Relaxed structures: Cs2Cd2SnTe4

In Cs2Cd2SnTe4, every Cd atom was replaced by Mg or Zn. Each began in the structure of Cs2Cd2SnTe4, and the atoms and the lattice relaxed within its symmetry.

Cs2Cd2SnTe4 (C2/m), relaxed in PBEsol+U (VASP):
{"group": "C2/m", "cell": {"a": 17.041, "b": 4.649, "c": 8.828, "beta": 108.43}, "sites": [["Cd", "4i", 0.1685, 0.5, 0.9735], ["Cs", "4i", 0.1289, 0, 0.5594], ["Sn", "2a", 0, 0, 0], ["Te", "4i", 0.0108, 0.5, 0.7577], ["Te", "4i", 0.1991, 0, 0.175]]}

Cs2Cd2SnTe4 (C2/m), relaxed in MS0 (VASP):
{"group": "C2/m", "cell": {"a": 17.323, "b": 4.711, "c": 9.036, "beta": 108.47}, "sites": [["Cd", "4i", 0.1688, 0.5, 0.9739], ["Cs", "4i", 0.129, 0, 0.5552], ["Sn", "2a", 0, 0, 0], ["Te", "4i", 0.0135, 0.5, 0.7641], ["Te", "4i", 0.199, 0, 0.1686]]}

Cs2Mg2SnTe4 (C2/m), relaxed in PBEsol (our DFT code):
{"group": "C2/m", "cell": {"a": 17.001, "b": 4.635, "c": 8.847, "beta": 108.14}, "sites": [["Cs", "4i", 0.1271, 0, 0.5459], ["Mg", "4i", 0.1697, 0.5, 0.9781], ["Sn", "2a", 0, 0, 0], ["Te", "4i", 0.0158, 0.5, 0.7608], ["Te", "4i", 0.2022, 0, 0.1714]]}

Cs2Mg2SnTe4 (C2/m), relaxed in PBEsol+U (VASP):
{"group": "C2/m", "cell": {"a": 17.004, "b": 4.639, "c": 8.855, "beta": 108.11}, "sites": [["Cs", "4i", 0.1273, 0, 0.5462], ["Mg", "4i", 0.1697, 0.5, 0.9781], ["Sn", "2a", 0, 0, 0], ["Te", "4i", 0.0157, 0.5, 0.7609], ["Te", "4i", 0.202, 0, 0.1712]]}

Cs2Mg2SnTe4 (C2/m), relaxed in r2SCAN+SOC (our DFT code):
{"group": "C2/m", "cell": {"a": 17.39, "b": 4.681, "c": 9.019, "beta": 108.46}, "sites": [["Cs", "4i", 0.1265, 0, 0.5404], ["Mg", "4i", 0.1712, 0.5, 0.9782], ["Sn", "2a", 0, 0, 0], ["Te", "4i", 0.0195, 0.5, 0.7657], ["Te", "4i", 0.2029, 0, 0.167]]}

Cs2Mg2SnTe4 (C2/m), relaxed in MS0 (VASP):
{"group": "C2/m", "cell": {"a": 17.332, "b": 4.689, "c": 9.059, "beta": 108.23}, "sites": [["Cs", "4i", 0.1269, 0, 0.5412], ["Mg", "4i", 0.1703, 0.5, 0.9784], ["Sn", "2a", 0, 0, 0], ["Te", "4i", 0.0185, 0.5, 0.7674], ["Te", "4i", 0.2022, 0, 0.1649]]}

Cs2Mg2SnTe4 (C2/m), relaxed in HSE06 (our DFT code):
{"group": "C2/m", "cell": {"a": 17.355, "b": 4.677, "c": 9.019, "beta": 108.33}, "sites": [["Cs", "4i", 0.1264, 0, 0.5417], ["Mg", "4i", 0.171, 0.5, 0.9778], ["Sn", "2a", 0, 0, 0], ["Te", "4i", 0.0191, 0.5, 0.7667], ["Te", "4i", 0.2024, 0, 0.1661]]}

Cs2Mg2SnTe4 (C2/m), relaxed in LDA (CP2K):
{"group": "C2/m", "cell": {"a": 16.909, "b": 4.601, "c": 8.733, "beta": 108.07}, "sites": [["Cs", "4i", 0.1282, 0, 0.5477], ["Mg", "4i", 0.1686, 0.5, 0.9764], ["Sn", "2a", 0, 0, 0], ["Te", "4i", 0.0145, 0.5, 0.7583], ["Te", "4i", 0.2018, 0, 0.1741]]}

Cs2Zn2SnTe4 (C2/m), relaxed in r2SCAN (our DFT code):
{"group": "C2/m", "cell": {"a": 17.075, "b": 4.541, "c": 8.958, "beta": 109.17}, "sites": [["Cs", "4i", 0.1314, 0, 0.5473], ["Sn", "2a", 0, 0, 0], ["Te", "4i", 0.0225, 0.5, 0.7658], ["Te", "4i", 0.201, 0, 0.1545], ["Zn", "4i", 0.1706, 0.5, 0.9713]]}

Cs2Zn2SnTe4 (C2/m), relaxed in PBEsol+U (VASP):
{"group": "C2/m", "cell": {"a": 16.756, "b": 4.475, "c": 8.787, "beta": 109.07}, "sites": [["Cs", "4i", 0.1318, 0, 0.5489], ["Sn", "2a", 0, 0, 0], ["Te", "4i", 0.0212, 0.5, 0.7621], ["Te", "4i", 0.2007, 0, 0.1566], ["Zn", "4i", 0.1707, 0.5, 0.9714]]}

Cs2Zn2SnTe4 (C2/m), relaxed in r2SCAN+SOC (our DFT code):
{"group": "C2/m", "cell": {"a": 17.08, "b": 4.542, "c": 8.956, "beta": 109.17}, "sites": [["Cs", "4i", 0.1314, 0, 0.5475], ["Sn", "2a", 0, 0, 0], ["Te", "4i", 0.0224, 0.5, 0.7656], ["Te", "4i", 0.201, 0, 0.1546], ["Zn", "4i", 0.1706, 0.5, 0.9713]]}

Cs2Zn2SnTe4 (C2/m), relaxed in MS0 (VASP):
{"group": "C2/m", "cell": {"a": 16.925, "b": 4.551, "c": 8.986, "beta": 109.03}, "sites": [["Cs", "4i", 0.1315, 0, 0.548], ["Sn", "2a", 0, 0, 0], ["Te", "4i", 0.0224, 0.5, 0.769], ["Te", "4i", 0.2013, 0, 0.1537], ["Zn", "4i", 0.1698, 0.5, 0.9788]]}

Cs2Zn2SnTe4 (C2/m), relaxed in LDA (CP2K):
{"group": "C2/m", "cell": {"a": 16.674, "b": 4.455, "c": 8.643, "beta": 109.06}, "sites": [["Cs", "4i", 0.1331, 0, 0.5529], ["Sn", "2a", 0, 0, 0], ["Te", "4i", 0.0198, 0.5, 0.7594], ["Te", "4i", 0.2001, 0, 0.1586], ["Zn", "4i", 0.1703, 0.5, 0.9707]]}

Cs2Zn2SnTe4 (C2/m), held on the lattice of Cs2Cd2SnTe4, relaxed in r2SCAN (our DFT code):
{"group": "C2/m", "cell": {"a": 17.407, "b": 4.715, "c": 9.009, "beta": 108.59}, "sites": [["Cs", "4i", 0.1302, 0, 0.5501], ["Sn", "2a", 0, 0, 0], ["Te", "4i", 0.0244, 0.5, 0.7713], ["Te", "4i", 0.2003, 0, 0.148], ["Zn", "4i", 0.1705, 0.5, 0.9711]]}

Cs2Zn2SnTe4 (C2/m), held on the lattice of Cs2Cd2SnTe4, relaxed in PBEsol (our DFT code):
{"group": "C2/m", "cell": {"a": 17.036, "b": 4.646, "c": 8.825, "beta": 108.45}, "sites": [["Cs", "4i", 0.131, 0, 0.5542], ["Sn", "2a", 0, 0, 0], ["Te", "4i", 0.0215, 0.5, 0.7664], ["Te", "4i", 0.1996, 0, 0.1504], ["Zn", "4i", 0.1696, 0.5, 0.9712]]}

Cs2Zn2SnTe4 (C2/m), held on the lattice of Cs2Cd2SnTe4, relaxed in PBEsol+U (VASP):
{"group": "C2/m", "cell": {"a": 17.039, "b": 4.65, "c": 8.829, "beta": 108.42}, "sites": [["Cs", "4i", 0.1307, 0, 0.5515], ["Sn", "2a", 0, 0, 0], ["Te", "4i", 0.0229, 0.5, 0.7676], ["Te", "4i", 0.1998, 0, 0.1497], ["Zn", "4i", 0.1704, 0.5, 0.9718]]}

Cs2Zn2SnTe4 (C2/m), held on the lattice of Cs2Cd2SnTe4, relaxed in r2SCAN+SOC (our DFT code):
{"group": "C2/m", "cell": {"a": 17.41, "b": 4.715, "c": 9.007, "beta": 108.59}, "sites": [["Cs", "4i", 0.1303, 0, 0.5501], ["Sn", "2a", 0, 0, 0], ["Te", "4i", 0.0243, 0.5, 0.7711], ["Te", "4i", 0.2003, 0, 0.1481], ["Zn", "4i", 0.1704, 0.5, 0.9711]]}

Cs2Zn2SnTe4 (C2/m), held on the lattice of Cs2Cd2SnTe4, relaxed in MS0 (VASP):
{"group": "C2/m", "cell": {"a": 17.323, "b": 4.711, "c": 9.036, "beta": 108.47}, "sites": [["Cs", "4i", 0.131, 0, 0.5515], ["Sn", "2a", 0, 0, 0], ["Te", "4i", 0.0235, 0.5, 0.7726], ["Te", "4i", 0.1992, 0, 0.1442], ["Zn", "4i", 0.17, 0.5, 0.9693]]}

Cs2Zn2SnTe4 (C2/m), held on the lattice of Cs2Cd2SnTe4, relaxed in HSE06 (our DFT code):
{"group": "C2/m", "cell": {"a": 17.414, "b": 4.712, "c": 9.018, "beta": 108.39}, "sites": [["Cs", "4i", 0.1294, 0, 0.55], ["Sn", "2a", 0, 0, 0], ["Te", "4i", 0.0244, 0.5, 0.7725], ["Te", "4i", 0.2004, 0, 0.1495], ["Zn", "4i", 0.1705, 0.5, 0.9724]]}

Cs2Zn2SnTe4 (C2/m), held on the lattice of Cs2Cd2SnTe4, relaxed in LDA (CP2K):
{"group": "C2/m", "cell": {"a": 16.96, "b": 4.612, "c": 8.696, "beta": 108.61}, "sites": [["Cs", "4i", 0.1322, 0, 0.5554], ["Sn", "2a", 0, 0, 0], ["Te", "4i", 0.0213, 0.5, 0.7642], ["Te", "4i", 0.1997, 0, 0.1524], ["Zn", "4i", 0.1699, 0.5, 0.9711]]}
